Relaxed structures from a DFT study of Na on Al's site in Al2O3 (R-3c)

They can include metastable forms and reference structures, such as a clean host or a free molecule. Learned potentials proposed many of the starting structures, and made any amorphous part.

A periodic cell (Al31NaO48, charge -2), relaxed in r2SCAN:
80
Lattice="-4.7595 -8.2436 0 -9.5189 0 0 -4.7595 -2.7479 -8.6638" pbc="T T T"
Al -14.276 -8.245 -8.42
Al -9.503 -8.24 -8.415
Al -11.898 -4.137 -8.416
Al -7.147 -4.114 -8.416
O -13.413 -9.592 -7.578
O -8.459 -9.436 -7.635
O -11.159 -8.351 -7.583
O -15.874 -8.318 -7.578
O -13.541 -6.822 -7.578
O -8.775 -6.734 -7.586
O -10.96 -5.52 -7.585
O -6.222 -5.493 -7.583
O -13.455 -4.445 -7.636
O -8.814 -4.235 -7.585
O -11.168 -2.645 -7.583
O -6.635 -2.611 -7.636
Na -4.757 -2.751 -6.868
Al -11.909 -6.886 -6.74
Al -7.118 -6.876 -6.74
Al -9.522 -2.731 -6.74
Al -11.851 -9.658 -6.265
Al -16.712 -9.638 -6.265
Al -9.517 -5.497 -6.262
Al -14.265 -5.438 -6.265
O -15.013 -9.729 -5.411
O -12.623 -8.143 -5.411
O -7.862 -8.117 -5.403
O -15.192 -6.865 -5.411
O -10.435 -6.866 -5.41
O -12.612 -5.623 -5.403
O -7.872 -5.609 -5.41
O -10.244 -4.018 -5.41
O -8.076 -2.754 -5.403
O -10.317 -9.667 -5.305
O -5.506 -4.107 -5.305
O -12.727 -2.719 -5.306
Al -14.276 -8.245 -4.589
Al -9.524 -8.249 -4.567
Al -11.897 -4.116 -4.567
Al -7.13 -4.128 -4.567
Al -4.757 -2.75 -4.213
Al -11.899 -6.871 -4.096
Al -7.136 -6.873 -4.096
Al -9.514 -2.747 -4.096
O -8.795 -6.973 -3.257
O -11.157 -5.382 -3.257
O -8.598 -4.134 -3.257
O -10.994 -8.218 -3.207
O -6.213 -8.247 -3.249
O -13.549 -6.983 -3.249
O -6.422 -5.415 -3.208
O -3.826 -4.114 -3.242
O -11.133 -2.857 -3.208
O -6.403 -2.873 -3.243
O -8.787 -1.26 -3.249
O -4.042 -1.259 -3.243
Al -9.516 -5.497 -2.404
Al -4.743 -5.487 -2.41
Al -7.135 -1.393 -2.41
Al -2.393 -1.369 -2.41
Al -14.276 -8.245 -1.913
Al -9.535 -8.248 -1.939
Al -11.891 -4.105 -1.939
Al -7.124 -4.137 -1.938
O -12.628 -8.361 -1.075
O -7.894 -8.354 -1.132
O -10.252 -6.755 -1.09
O -5.482 -6.761 -1.076
O -12.801 -5.474 -1.132
O -8.06 -5.505 -1.09
O -10.238 -4.233 -1.09
O -5.479 -4.236 -1.079
O -7.856 -2.665 -1.132
O -3.11 -2.632 -1.08
O -10.44 -1.371 -1.076
O -5.683 -1.38 -1.08
Al -7.161 -6.891 -0.231
Al -11.901 -6.84 -0.231
Al -9.488 -2.761 -0.231
Al -4.757 -2.749 -0.237

A periodic cell (Al31NaO48), relaxed in r2SCAN:
80
Lattice="-4.7595 -8.2436 0 -9.5189 0 0 -4.7595 -2.7479 -8.6638" pbc="T T T"
Al -14.263 -8.202 -8.419
Al -9.504 -8.231 -8.426
Al -11.755 -4.069 -8.397
Al -7.175 -4.092 -8.437
O -8.423 -9.433 -7.675
O -11.053 -2.554 -7.662
O -13.421 -9.522 -7.556
O -11.154 -8.343 -7.572
O -15.858 -8.241 -7.6
O -8.746 -6.729 -7.602
O -13.539 -6.62 -7.576
O -10.943 -5.521 -7.581
O -6.121 -5.39 -7.568
O -8.81 -4.243 -7.596
O -6.734 -2.596 -7.644
O -13.01 -4.043 -6.96
Na -4.906 -2.635 -6.959
Al -9.475 -2.725 -6.753
Al -11.889 -6.882 -6.719
Al -7.107 -6.83 -6.738
Al -16.619 -9.562 -6.413
Al -11.884 -9.643 -6.255
Al -9.511 -5.514 -6.271
Al -14.272 -5.46 -6.124
O -12.676 -3.1 -5.795
O -15.051 -9.747 -5.416
O -12.644 -8.165 -5.406
O -7.85 -8.171 -5.425
O -15.202 -6.875 -5.393
O -10.428 -6.89 -5.414
O -7.87 -5.635 -5.419
O -10.227 -4.049 -5.414
O -8.093 -2.755 -5.392
O -10.319 -9.709 -5.296
O -12.617 -5.714 -5.324
O -5.548 -4.086 -5.271
Al -14.293 -8.269 -4.57
Al -9.511 -8.272 -4.599
Al -11.842 -4.244 -4.552
Al -7.193 -4.155 -4.547
Al -11.91 -6.93 -4.073
Al -7.142 -6.897 -4.085
Al -9.534 -2.757 -4.112
Al -4.93 -2.777 -4.115
O -8.8 -7.006 -3.27
O -3.85 -4.099 -3.302
O -11.203 -2.865 -3.298
O -4.034 -1.331 -3.323
O -10.999 -8.25 -3.197
O -6.226 -8.265 -3.243
O -13.566 -7.007 -3.224
O -11.169 -5.412 -3.249
O -6.458 -5.415 -3.198
O -8.63 -4.13 -3.229
O -6.493 -2.873 -3.175
O -8.819 -1.281 -3.229
Al -9.527 -5.524 -2.418
Al -4.777 -5.495 -2.418
Al -7.181 -1.367 -2.376
Al -2.421 -1.376 -2.44
Al -9.547 -8.246 -1.951
Al -11.929 -4.112 -1.971
Al -14.295 -8.229 -1.91
Al -7.153 -4.116 -1.89
O -7.907 -8.361 -1.162
O -12.826 -5.464 -1.166
O -5.503 -6.76 -1.062
O -10.245 -6.739 -1.12
O -8.084 -5.467 -1.06
O -10.281 -4.245 -1.124
O -5.487 -4.226 -1.086
O -3.09 -2.632 -1.095
O -5.671 -1.391 -1.093
O -12.64 -8.367 -1.034
O -7.907 -2.592 -0.987
O -10.418 -1.36 -1.039
Al -11.894 -6.811 -0.309
Al -9.599 -2.827 -0.324
Al -7.185 -6.872 -0.238
Al -4.738 -2.762 -0.241

A periodic cell (Al31NaO48, charge -1, atomic moments summing to 0.9 μB), relaxed in r2SCAN:
80
Lattice="-4.7595 -8.2436 0 -9.5189 0 0 -4.7595 -2.7479 -8.6638" pbc="T T T"
Al -14.277 -8.246 -8.442
Al -9.512 -8.22 -8.425
Al -11.865 -4.138 -8.435
Al -7.161 -4.128 -8.424
O -13.403 -9.587 -7.568
O -8.444 -9.419 -7.635
O -11.16 -8.355 -7.581
O -15.879 -8.315 -7.574
O -13.541 -6.801 -7.566
O -8.776 -6.734 -7.586
O -10.962 -5.522 -7.586
O -6.213 -5.491 -7.582
O -13.441 -4.471 -7.637
O -8.818 -4.233 -7.586
O -11.17 -2.64 -7.583
O -6.654 -2.616 -7.63
Na -4.755 -2.751 -6.89
Al -11.891 -6.885 -6.727
Al -7.128 -6.867 -6.733
Al -9.524 -2.738 -6.731
Al -11.859 -9.647 -6.25
Al -9.516 -5.495 -6.259
Al -16.693 -9.639 -6.248
Al -14.281 -5.461 -6.24
O -15.011 -9.728 -5.41
O -12.628 -8.137 -5.411
O -7.866 -8.121 -5.408
O -15.198 -6.872 -5.408
O -10.435 -6.864 -5.407
O -12.617 -5.617 -5.408
O -7.871 -5.608 -5.408
O -10.244 -4.018 -5.409
O -8.075 -2.753 -5.404
O -10.312 -9.673 -5.313
O -5.508 -4.104 -5.307
O -12.733 -2.726 -5.314
Al -14.277 -8.247 -4.581
Al -9.524 -8.248 -4.565
Al -11.893 -4.119 -4.563
Al -7.141 -4.124 -4.563
Al -4.755 -2.748 -4.197
Al -11.9 -6.872 -4.09
Al -7.138 -6.877 -4.091
Al -9.516 -2.747 -4.093
O -8.795 -6.976 -3.258
O -11.159 -5.383 -3.258
O -8.597 -4.133 -3.256
O -10.994 -8.218 -3.207
O -6.212 -8.247 -3.246
O -13.55 -6.984 -3.244
O -6.419 -5.418 -3.206
O -3.826 -4.115 -3.245
O -11.133 -2.856 -3.208
O -6.404 -2.874 -3.245
O -8.789 -1.26 -3.246
O -4.039 -1.259 -3.246
Al -9.517 -5.499 -2.416
Al -4.741 -5.485 -2.415
Al -7.134 -1.394 -2.419
Al -2.395 -1.369 -2.415
Al -14.277 -8.246 -1.92
Al -9.531 -8.25 -1.941
Al -11.895 -4.105 -1.942
Al -7.123 -4.135 -1.939
O -12.634 -8.368 -1.064
O -7.892 -8.352 -1.127
O -10.248 -6.756 -1.09
O -5.475 -6.767 -1.061
O -12.802 -5.477 -1.129
O -8.061 -5.499 -1.086
O -10.242 -4.238 -1.091
O -5.477 -4.236 -1.081
O -7.859 -2.664 -1.127
O -3.108 -2.632 -1.081
O -10.442 -1.362 -1.067
O -5.681 -1.383 -1.085
Al -11.893 -6.848 -0.253
Al -9.511 -2.76 -0.267
Al -7.156 -6.881 -0.246
Al -4.754 -2.749 -0.24

A periodic cell (Al75NaO114, charge -2), relaxed in r2SCAN:
190
Lattice="7.1392 9.6176 4.3319 11.8987 -1.3739 -4.3319 -4.7595 10.9915 -4.3319" pbc="T T T"
O 7.96 7.911 -7.628
O 5.251 9.759 -7.628
O 8.206 11.182 -7.628
Na 7.139 9.617 -6.877
Al 7.146 6.929 -6.256
Al 4.808 10.955 -6.256
Al 9.463 10.967 -6.256
O 8.796 4.219 -5.404
O 6.215 5.492 -5.416
O 10.983 5.488 -5.414
O 8.806 6.741 -5.4
O 4.017 6.752 -5.403
O 11.181 8.346 -5.403
O 1.641 8.353 -5.414
O 3.815 9.612 -5.4
O 1.636 10.881 -5.404
O 11.174 10.88 -5.416
O 4.029 12.48 -5.416
O 8.796 12.498 -5.4
O 6.219 13.753 -5.403
O 10.985 13.751 -5.404
O 8.793 15.011 -5.414
O 6.392 8.263 -5.296
O 8.686 9.648 -5.296
O 6.339 10.942 -5.296
Al 7.14 4.133 -4.578
Al 11.9 4.123 -4.569
Al 0.001 8.241 -4.569
Al 4.767 8.24 -4.558
Al 9.518 8.252 -4.558
Al 2.389 12.359 -4.578
Al 7.132 12.36 -4.558
Al 11.889 12.36 -4.578
Al 9.516 16.487 -4.569
Al 7.139 9.617 -4.203
Al 11.91 1.378 -4.077
Al 4.763 5.499 -4.092
Al 9.519 5.498 -4.092
Al -2.382 9.605 -4.077
Al 2.382 9.615 -4.092
Al 11.894 9.619 -4.092
Al 4.76 13.734 -4.092
Al 9.516 13.738 -4.092
Al 11.889 17.868 -4.077
O 12.632 2.893 -3.253
O -1.431 8.222 -3.253
O 10.216 17.736 -3.253
O 7.983 0.052 -3.238
O 10.25 1.274 -3.248
O 7.864 2.872 -3.249
O 5.681 4.121 -3.249
O 10.438 4.125 -3.244
O 3.107 5.385 -3.249
O 7.866 5.39 -3.244
O 12.629 5.396 -3.249
O 0.738 6.973 -3.249
O 5.463 6.953 -3.199
O 10.254 6.974 -3.241
O 3.293 8.241 -3.24
O 8.073 8.246 -3.223
O 12.821 8.242 -3.248
O 0.733 9.507 -3.244
O 5.484 9.494 -3.223
O 10.284 9.498 -3.199
O -1.642 11.094 -3.248
O 3.115 11.101 -3.244
O 7.86 11.112 -3.223
O 12.628 11.102 -3.249
O 0.935 12.362 -3.249
O 5.67 12.401 -3.199
O 10.437 12.361 -3.244
O 3.108 13.628 -3.249
O 7.87 13.636 -3.241
O 12.618 13.617 -3.249
O -1.567 13.669 -3.238
O 15 15.131 -3.238
O 5.49 15.225 -3.249
O 10.246 15.22 -3.244
O 8.05 16.483 -3.249
O 12.809 16.483 -3.248
Al 9.518 2.735 -2.402
Al 14.287 2.732 -2.409
Al 4.756 2.753 -2.403
Al -2.398 6.869 -2.409
Al 2.382 6.872 -2.403
Al 7.137 6.884 -2.411
Al 11.895 6.87 -2.403
Al -0.011 10.998 -2.402
Al 4.773 10.986 -2.411
Al 9.507 10.982 -2.411
Al 14.275 10.985 -2.403
Al 2.386 15.113 -2.403
Al 7.14 15.11 -2.403
Al 11.909 15.119 -2.402
Al 9.528 19.251 -2.409
Al 4.753 0.002 -1.92
Al 2.387 4.132 -1.935
Al 7.142 4.128 -1.929
Al 11.902 4.121 -1.926
Al -0.003 8.24 -1.926
Al 4.765 8.247 -1.924
Al 9.513 8.247 -1.924
Al 14.265 8.244 -1.935
Al 2.384 12.359 -1.929
Al 7.139 12.359 -1.923
Al 11.891 12.365 -1.929
Al 16.66 12.358 -1.92
Al 0.005 16.492 -1.92
Al 4.765 16.475 -1.935
Al 9.517 16.49 -1.926
O 4.034 1.494 -1.084
O 6.223 2.75 -1.083
O 1.473 2.775 -1.129
O -0.727 4.016 -1.082
O 4.043 4.024 -1.094
O 8.789 4.014 -1.082
O 1.654 5.613 -1.084
O 6.416 5.607 -1.075
O 11.17 5.605 -1.084
O 15.923 5.606 -1.082
O 3.835 6.873 -1.073
O 8.6 6.868 -1.074
O 13.349 6.87 -1.084
O 1.649 8.132 -1.084
O 6.411 8.131 -1.067
O 11.167 8.127 -1.073
O 15.898 8.131 -1.129
O 4.028 9.727 -1.074
O 8.79 9.73 -1.067
O 13.531 9.732 -1.094
O 1.461 10.99 -1.082
O 6.215 10.991 -1.066
O 10.974 10.996 -1.075
O 15.726 10.99 -1.084
O 4.027 12.249 -1.075
O 8.789 12.257 -1.074
O 13.544 12.258 -1.083
O 1.65 13.844 -1.083
O 11.167 13.848 -1.082
O 6.415 13.851 -1.073
O 3.843 15.095 -1.094
O 8.598 15.114 -1.084
O 1.657 16.368 -1.084
O 6.413 16.369 -1.084
O 4.047 17.946 -1.129
O 6.221 19.23 -1.082
Al 2.383 1.41 -0.224
Al 4.764 5.502 -0.237
Al 9.521 5.495 -0.242
Al 2.378 9.615 -0.242
Al 7.139 9.617 -0.227
Al 11.891 9.618 -0.237
Al 16.625 9.601 -0.224
Al 4.763 13.732 -0.237
Al 9.518 13.741 -0.242
Al 2.41 17.84 -0.224
Al 4.784 2.755 0.244
Al 2.381 6.868 0.242
Al 7.141 6.87 0.244
Al 11.899 6.871 0.242
Al 4.759 10.989 0.244
Al 9.517 10.993 0.244
Al 14.259 11.009 0.244
Al 2.374 15.088 0.244
Al 7.138 15.113 0.242
O 5.506 4.245 1.081
O 3.307 5.499 1.086
O 8.064 5.489 1.076
O 5.489 6.764 1.089
O 10.254 6.756 1.074
O 3.104 8.351 1.074
O 7.867 8.354 1.088
O 12.622 8.357 1.086
O 5.681 9.618 1.089
O 10.435 9.615 1.09
O 3.101 10.881 1.076
O 7.869 10.879 1.089
O 12.608 10.889 1.081
O 5.493 12.473 1.089
O 10.252 12.482 1.076
O 3.303 13.718 1.081
O 8.06 13.746 1.074
O 5.488 14.996 1.086
Al 9.514 8.235 1.938
Al 4.754 8.251 1.938
Al 7.149 12.366 1.938
Al 7.139 9.617 2.434
O 6.215 8.239 3.258
O 8.794 9.506 3.258
O 6.408 11.107 3.258

A periodic cell (Al75NaO114), relaxed in r2SCAN:
190
Lattice="7.1392 9.6176 4.3319 11.8987 -1.3739 -4.3319 -4.7595 10.9915 -4.3319" pbc="T T T"
O 8.246 11.183 -7.679
O 5.169 9.772 -7.636
O 8.416 8.332 -6.968
Na 7.001 9.743 -6.969
Al 9.572 11.048 -6.418
Al 4.775 10.971 -6.253
Al 7.151 6.911 -6.127
O 8.759 9.265 -5.8
O 8.79 4.216 -5.419
O 6.22 5.494 -5.41
O 10.998 5.488 -5.415
O 4.028 6.755 -5.431
O 11.213 8.331 -5.412
O 1.653 8.357 -5.43
O 3.812 9.619 -5.399
O 1.639 10.893 -5.406
O 11.157 10.877 -5.436
O 4.039 12.486 -5.411
O 8.814 12.45 -5.432
O 6.231 13.747 -5.406
O 10.985 13.751 -5.419
O 8.798 15 -5.42
O 8.815 6.666 -5.324
O 6.371 8.289 -5.28
O 6.355 10.91 -5.299
Al 7.142 4.121 -4.569
Al 11.917 4.125 -4.576
Al 0.035 8.235 -4.579
Al 4.721 8.227 -4.558
Al 7.148 12.35 -4.585
Al 2.396 12.372 -4.581
Al 11.899 12.37 -4.59
Al 9.515 16.492 -4.579
Al 9.593 8.134 -4.534
Al 11.916 1.393 -4.098
Al 4.76 5.493 -4.09
Al 9.524 5.452 -4.066
Al 2.389 9.632 -4.101
Al 6.998 9.596 -4.117
Al 11.902 9.625 -4.113
Al -2.225 9.684 -4.077
Al 4.778 13.742 -4.089
Al 9.53 13.739 -4.104
Al 11.86 17.892 -4.093
O 7.872 2.875 -3.254
O 12.64 2.894 -3.262
O 5.688 4.127 -3.258
O 3.108 5.395 -3.266
O 0.749 6.977 -3.259
O -1.405 8.237 -3.252
O 3.289 8.243 -3.251
O 8.071 8.262 -3.279
O 12.814 8.255 -3.254
O 0.754 9.509 -3.254
O 10.23 9.501 -3.307
O 7.89 11.05 -3.308
O 12.626 11.118 -3.269
O -1.511 11.184 -3.333
O 0.96 12.394 -3.255
O 10.449 12.37 -3.261
O 7.88 13.615 -3.259
O -1.549 13.714 -3.271
O 12.642 13.657 -3.254
O 10.27 15.233 -3.264
O 8.05 16.48 -3.26
O 10.21 17.738 -3.263
O 7.965 0.075 -3.237
O 10.265 1.266 -3.243
O 10.447 4.112 -3.239
O 7.868 5.384 -3.232
O 12.631 5.397 -3.249
O 5.463 6.96 -3.209
O 10.259 6.958 -3.222
O 5.44 9.501 -3.199
O 3.117 11.117 -3.244
O 5.688 12.387 -3.209
O 3.131 13.645 -3.244
O 5.486 15.238 -3.241
O 15.019 15.337 -3.243
O 12.914 16.577 -3.238
Al 9.524 2.731 -2.4
Al 4.759 2.765 -2.427
Al 14.288 2.764 -2.427
Al -2.359 6.88 -2.389
Al 2.388 6.875 -2.411
Al 7.134 6.881 -2.412
Al 11.909 6.872 -2.396
Al 0.055 11.008 -2.419
Al 4.755 11.007 -2.392
Al 9.512 10.987 -2.434
Al 14.273 11.001 -2.411
Al 2.389 15.114 -2.414
Al 7.14 15.11 -2.416
Al 11.921 15.141 -2.405
Al 9.525 19.259 -2.42
Al 2.396 4.151 -1.962
Al -0.015 16.492 -1.951
Al 4.773 0.02 -1.943
Al 7.152 4.134 -1.925
Al 11.901 4.125 -1.926
Al 0.027 8.237 -1.934
Al 9.51 8.25 -1.918
Al 4.755 8.253 -1.912
Al 14.261 8.258 -1.942
Al 2.397 12.384 -1.932
Al 7.132 12.37 -1.935
Al 11.891 12.375 -1.937
Al 16.665 12.363 -1.922
Al 4.766 16.51 -1.907
Al 9.514 16.492 -1.943
O 1.478 2.794 -1.163
O 4.05 1.522 -1.125
O 6.236 2.76 -1.091
O -0.721 4.022 -1.089
O 4.051 4.039 -1.115
O 8.797 4.019 -1.075
O 1.664 5.621 -1.094
O 6.424 5.619 -1.072
O 11.17 5.613 -1.073
O 15.948 5.616 -1.078
O 3.841 6.881 -1.077
O 8.599 6.88 -1.077
O 13.35 6.876 -1.089
O 1.663 8.139 -1.089
O 6.418 8.143 -1.078
O 11.162 8.142 -1.087
O 15.904 8.136 -1.148
O 4.029 9.741 -1.066
O 8.789 9.732 -1.09
O 13.532 9.743 -1.107
O 1.467 11.009 -1.09
O 6.224 10.998 -1.079
O 10.969 10.987 -1.111
O 15.725 11.001 -1.092
O 4.034 12.27 -1.074
O 8.784 12.252 -1.11
O 13.54 12.266 -1.093
O 1.658 13.86 -1.086
O 6.412 13.863 -1.086
O 11.172 13.858 -1.096
O 3.834 15.144 -1.061
O 8.598 15.117 -1.105
O 1.628 16.35 -1.096
O 6.413 16.386 -1.083
O 6.24 19.236 -1.095
O 4.012 18.023 -0.997
Al 2.403 1.451 -0.309
Al 4.768 5.512 -0.254
Al 11.896 9.626 -0.251
Al 9.516 13.744 -0.267
Al 2.316 17.781 -0.322
Al 9.52 5.499 -0.232
Al 2.38 9.627 -0.244
Al 7.141 9.628 -0.235
Al 16.612 9.622 -0.237
Al 4.767 13.751 -0.237
Al 4.81 2.776 0.216
Al 2.378 6.881 0.231
Al 7.143 6.885 0.241
Al 11.895 6.877 0.248
Al 4.759 11.001 0.249
Al 9.521 11.002 0.222
Al 14.256 11.019 0.234
Al 7.141 15.121 0.231
Al 2.39 15.118 0.253
O 10.255 12.494 1.045
O 5.513 4.263 1.067
O 3.312 5.519 1.079
O 8.065 5.524 1.113
O 5.497 6.785 1.097
O 10.238 6.775 1.106
O 3.097 8.361 1.068
O 7.871 8.364 1.101
O 12.619 8.365 1.076
O 5.689 9.626 1.092
O 10.433 9.632 1.082
O 3.099 10.897 1.07
O 7.875 10.885 1.08
O 12.605 10.9 1.058
O 5.492 12.487 1.085
O 3.303 13.758 1.085
O 8.061 13.755 1.051
O 5.488 15.014 1.08
Al 4.737 8.268 1.915
Al 9.518 8.272 1.935
Al 7.154 12.384 1.918
Al 7.146 9.64 2.422
O 6.263 8.271 3.311
O 8.803 9.514 3.283
O 6.414 11.113 3.26

A periodic cell (Al31NaO48), relaxed in HSE06:
80
Lattice="-4.7595 -8.2436 0 -9.5189 0 0 -4.7595 -2.7479 -8.6638" pbc="T T T"
Al -14.26 -8.2 -8.415
Al -9.503 -8.227 -8.426
Al -11.754 -4.066 -8.392
Al -7.177 -4.091 -8.439
O -8.418 -9.428 -7.68
O -11.049 -2.549 -7.663
O -13.42 -9.518 -7.555
O -11.152 -8.344 -7.568
O -15.853 -8.238 -7.597
O -8.747 -6.726 -7.603
O -13.54 -6.621 -7.574
O -10.941 -5.52 -7.58
O -6.121 -5.386 -7.565
O -8.809 -4.242 -7.597
O -6.733 -2.595 -7.643
Na -4.905 -2.629 -6.995
O -13 -4.022 -6.937
Al -9.472 -2.724 -6.751
Al -11.89 -6.881 -6.718
Al -7.108 -6.827 -6.737
Al -16.611 -9.557 -6.419
Al -11.884 -9.64 -6.25
Al -9.512 -5.515 -6.272
Al -14.273 -5.461 -6.121
O -12.673 -3.123 -5.82
O -15.046 -9.747 -5.418
O -12.643 -8.165 -5.404
O -7.849 -8.174 -5.429
O -15.205 -6.876 -5.392
O -10.43 -6.894 -5.416
O -7.871 -5.637 -5.418
O -10.223 -4.05 -5.412
O -8.092 -2.755 -5.391
O -10.314 -9.718 -5.301
O -12.619 -5.717 -5.322
O -5.552 -4.087 -5.269
Al -14.293 -8.27 -4.569
Al -9.513 -8.279 -4.6
Al -11.84 -4.244 -4.555
Al -7.195 -4.16 -4.544
Al -11.91 -6.933 -4.073
Al -7.145 -6.899 -4.086
Al -9.535 -2.758 -4.111
Al -4.931 -2.78 -4.114
O -8.802 -7.008 -3.271
O -11.17 -5.41 -3.251
O -3.849 -4.101 -3.303
O -11.203 -2.866 -3.297
O -4.037 -1.331 -3.323
O -11 -8.253 -3.195
O -6.227 -8.267 -3.245
O -13.569 -7.009 -3.225
O -6.462 -5.416 -3.194
O -8.628 -4.132 -3.229
O -6.491 -2.874 -3.172
O -8.821 -1.279 -3.228
Al -9.527 -5.524 -2.418
Al -4.778 -5.495 -2.421
Al -7.184 -1.368 -2.372
Al -2.425 -1.376 -2.441
Al -9.548 -8.246 -1.952
Al -11.932 -4.11 -1.975
Al -14.297 -8.231 -1.91
Al -7.154 -4.116 -1.889
O -7.908 -8.362 -1.162
O -12.829 -5.461 -1.17
O -5.5 -6.76 -1.06
O -10.246 -6.736 -1.12
O -8.085 -5.467 -1.058
O -10.281 -4.243 -1.123
O -5.487 -4.228 -1.084
O -3.093 -2.632 -1.097
O -5.676 -1.39 -1.088
O -12.643 -8.369 -1.032
O -7.907 -2.592 -0.985
O -10.419 -1.357 -1.035
Al -11.896 -6.808 -0.315
Al -9.598 -2.825 -0.32
Al -7.186 -6.872 -0.235
Al -4.739 -2.761 -0.24

A periodic cell (Al31NaO48, charge -2), relaxed in HSE06:
80
Lattice="-4.7595 -8.2436 0 -9.5189 0 0 -4.7595 -2.7479 -8.6638" pbc="T T T"
Al -14.277 -8.245 -8.421
Al -9.503 -8.237 -8.416
Al -11.898 -4.139 -8.415
Al -7.15 -4.114 -8.415
O -13.414 -9.59 -7.578
O -8.459 -9.435 -7.636
O -11.158 -8.354 -7.579
O -15.872 -8.318 -7.577
O -13.542 -6.826 -7.578
O -8.774 -6.733 -7.585
O -10.959 -5.521 -7.585
O -6.22 -5.489 -7.581
O -13.456 -4.443 -7.634
O -8.816 -4.234 -7.584
O -11.171 -2.645 -7.58
O -6.635 -2.61 -7.635
Na -4.757 -2.749 -6.886
Al -11.911 -6.885 -6.741
Al -7.116 -6.876 -6.741
Al -9.522 -2.729 -6.741
Al -11.855 -9.657 -6.263
Al -16.71 -9.637 -6.263
Al -9.517 -5.498 -6.262
Al -14.264 -5.443 -6.263
O -15.011 -9.731 -5.41
O -12.622 -8.141 -5.41
O -7.864 -8.118 -5.403
O -15.194 -6.866 -5.409
O -10.437 -6.866 -5.411
O -12.611 -5.619 -5.402
O -7.871 -5.611 -5.411
O -10.242 -4.017 -5.412
O -8.075 -2.757 -5.402
O -10.314 -9.672 -5.308
O -5.503 -4.102 -5.308
O -12.733 -2.72 -5.307
Al -14.276 -8.245 -4.59
Al -9.526 -8.249 -4.567
Al -11.894 -4.112 -4.567
Al -7.128 -4.131 -4.567
Al -4.758 -2.749 -4.207
Al -11.899 -6.869 -4.096
Al -7.138 -6.874 -4.096
Al -9.515 -2.747 -4.096
O -8.797 -6.974 -3.257
O -11.156 -5.38 -3.258
O -8.596 -4.135 -3.258
O -10.993 -8.215 -3.207
O -6.212 -8.246 -3.25
O -13.55 -6.983 -3.249
O -6.424 -5.415 -3.206
O -3.822 -4.115 -3.244
O -11.133 -2.858 -3.205
O -6.408 -2.875 -3.243
O -8.788 -1.26 -3.25
O -4.042 -1.256 -3.244
Al -9.517 -5.497 -2.403
Al -4.744 -5.486 -2.411
Al -7.134 -1.392 -2.411
Al -2.393 -1.369 -2.411
Al -14.276 -8.246 -1.915
Al -9.535 -8.25 -1.937
Al -11.891 -4.106 -1.937
Al -7.124 -4.138 -1.938
O -12.63 -8.362 -1.072
O -7.893 -8.356 -1.133
O -10.253 -6.756 -1.091
O -5.48 -6.763 -1.073
O -12.804 -5.475 -1.133
O -8.06 -5.507 -1.091
O -10.237 -4.231 -1.091
O -5.478 -4.238 -1.08
O -7.854 -2.663 -1.135
O -3.108 -2.631 -1.08
O -10.441 -1.369 -1.072
O -5.685 -1.382 -1.079
Al -7.163 -6.892 -0.231
Al -11.9 -6.838 -0.231
Al -9.484 -2.762 -0.23
Al -4.756 -2.75 -0.236

A periodic cell (Al31NaO48, charge -1, net moment 1 μB), relaxed in HSE06:
80
Lattice="-4.7595 -8.2436 0 -9.5189 0 0 -4.7595 -2.7479 -8.6638" pbc="T T T"
Al -14.286 -8.246 -8.454
Al -11.802 -4.139 -8.478
Al -9.502 -8.243 -8.413
Al -7.166 -4.104 -8.41
O -13.413 -9.552 -7.572
O -8.454 -9.445 -7.631
O -15.857 -8.302 -7.578
O -11.158 -8.343 -7.576
O -13.508 -6.716 -7.553
O -8.776 -6.73 -7.587
O -10.952 -5.513 -7.586
O -6.203 -5.483 -7.578
O -13.403 -4.564 -7.632
O -8.819 -4.227 -7.586
O -11.168 -2.65 -7.584
O -6.634 -2.605 -7.633
Na -4.745 -2.793 -6.915
Al -11.858 -6.878 -6.701
Al -7.132 -6.879 -6.743
Al -9.516 -2.717 -6.736
Al -11.849 -9.652 -6.263
Al -16.715 -9.638 -6.254
Al -9.504 -5.483 -6.258
Al -14.319 -5.493 -6.168
O -15.019 -9.733 -5.411
O -12.628 -8.13 -5.414
O -7.865 -8.117 -5.404
O -15.203 -6.888 -5.395
O -10.433 -6.854 -5.405
O -12.624 -5.615 -5.395
O -7.863 -5.611 -5.414
O -10.243 -4.013 -5.411
O -8.077 -2.748 -5.404
O -10.31 -9.676 -5.315
O -5.509 -4.103 -5.31
O -12.737 -2.737 -5.325
Al -14.277 -8.262 -4.577
Al -9.526 -8.253 -4.575
Al -11.893 -4.113 -4.563
Al -7.138 -4.126 -4.564
Al -4.757 -2.746 -4.214
Al -11.904 -6.867 -4.082
Al -7.143 -6.878 -4.087
Al -9.52 -2.749 -4.099
O -8.8 -6.976 -3.257
O -11.161 -5.379 -3.255
O -8.6 -4.132 -3.257
O -10.999 -8.217 -3.206
O -6.215 -8.25 -3.242
O -13.551 -6.985 -3.24
O -6.428 -5.415 -3.204
O -3.83 -4.112 -3.243
O -11.136 -2.854 -3.203
O -6.41 -2.878 -3.248
O -8.792 -1.259 -3.248
O -4.045 -1.255 -3.249
Al -9.518 -5.5 -2.423
Al -4.748 -5.484 -2.407
Al -7.138 -1.399 -2.438
Al -2.404 -1.365 -2.416
Al -11.908 -4.11 -1.95
Al -14.28 -8.23 -1.921
Al -9.531 -8.246 -1.946
Al -7.123 -4.136 -1.941
O -7.896 -8.354 -1.13
O -10.258 -6.755 -1.092
O -5.484 -6.759 -1.067
O -12.806 -5.476 -1.131
O -8.07 -5.49 -1.074
O -10.246 -4.241 -1.097
O -5.479 -4.24 -1.075
O -7.867 -2.659 -1.132
O -3.096 -2.629 -1.076
O -10.433 -1.351 -1.058
O -5.672 -1.394 -1.094
O -12.64 -8.383 -1.043
Al -9.55 -2.762 -0.322
Al -7.161 -6.886 -0.228
Al -11.906 -6.835 -0.228
Al -4.735 -2.764 -0.24
